Relaxed structures: In4AsN3

In In4AsN3, one N atom in 12 was replaced by P, Ge or Sn. All runs used one cell of 32 atoms, in which the atoms and the lattice relaxed.

P substituting for N in In4AsN3 (P-43m), 1 in 12, relaxed in PBE (Quantum ESPRESSO):
{"group": "I-42m", "cell": {"a": 10.774, "c": 10.781}, "sites": [["As", "8i", 0.249, 0.249, 0.4987], ["In", "8i", 0.1135, 0.1135, 0.6339], ["In", "8i", 0.1272, 0.1272, 0.1563], ["In", "16j", 0.109, 0.3848, 0.8663], ["N", "2b", 0, 0, 0.5], ["N", "4c", 0, 0.5, 0], ["N", "16j", 0.0007, 0.2555, 0.2568], ["P", "2a", 0, 0, 0]]}

Sn substituting for N in In4AsN3 (P-43m), 1 in 12, spin-polarized, relaxed in PBE (Quantum ESPRESSO):
{"group": "I-42m", "cell": {"a": 10.664, "c": 11.189}, "sites": [["As", "8i", 0.2321, 0.2321, 0.9998], ["In", "8i", 0.1196, 0.1196, 0.6236], ["In", "8i", 0.129, 0.129, 0.1882], ["In", "16j", 0.1021, 0.3836, 0.868], ["N", "2b", 0, 0, 0.5], ["N", "4c", 0, 0.5, 0], ["N", "16j", 0.0017, 0.2611, 0.7323], ["Sn", "2a", 0, 0, 0]]}
